Relaxed structures: WNb3

The amount of Ta in strained WNb3 was varied, by putting it in place of one Nb atom (site 1 of 3) in cells of 32, 16 and 8 atoms. In each cell the atoms and the lattice normal to the strained plane relaxed.

Ta substituting for Nb (site 1 of 3) in WNb3 (Pmmm), under -0.8% of biaxial strain in the (100) plane ({110} on the underlying cubic axes), 4.17% Ta, relaxed in PBEsol:
{"group": "Immm", "cell": {"a": 9.076, "b": 9.247, "c": 12.846}, "sites": [["Nb", "2a", 0, 0, 0], ["Nb", "2c", 0, 0, 0.5], ["Nb", "2d", 0, 0.5, 0], ["Nb", "4i", 0, 0, 0.2503], ["Nb", "4j", 0, 0.5, 0.2508], ["Nb", "8k", 0.25, 0.25, 0.25], ["Nb", "8m", 0.2488, 0, 0.1254], ["Nb", "8m", 0.2498, 0.5, 0.1247], ["Nb", "8n", 0.2495, 0.2508, 0.5], ["Ta", "2b", 0, 0.5, 0.5], ["W", "8l", 0, 0.2502, 0.375], ["W", "8l", 0, 0.2504, 0.125]]}

Ta substituting for Nb (site 1 of 3) in WNb3 (Pmmm), under -0.8% of biaxial strain in the (100) plane ({110} on the underlying cubic axes), 8.33% Ta, relaxed in PBEsol:
{"group": "Fmmm", "cell": {"a": 9.076, "b": 9.252, "c": 12.846}, "sites": [["Nb", "4b", 0, 0, 0.5], ["Nb", "8e", 0.25, 0.25, 0], ["Nb", "8f", 0.25, 0.25, 0.25], ["Nb", "8i", 0, 0, 0.2491], ["Nb", "16n", 0.2489, 0, 0.3748], ["Ta", "4a", 0, 0, 0], ["W", "16m", 0, 0.2499, 0.125]]}

Ta substituting for Nb (site 1 of 3) in WNb3 (Pmmm), under -0.8% of biaxial strain in the (100) plane ({110} on the underlying cubic axes), 16.7% Ta, relaxed in PBEsol:
8
Lattice="-4.538 -3.2114 0 4.538 -3.2114 0 0 3.2114 4.623" pbc="T T T"
Nb 0 -4.817 0
Nb -2.269 -3.211 0
Ta 2.269 -3.211 0
Nb 0 -1.606 0
Nb 0 -3.211 2.312
W -2.269 -1.606 2.312
W 2.269 -1.606 2.312
Nb 0 0 2.312
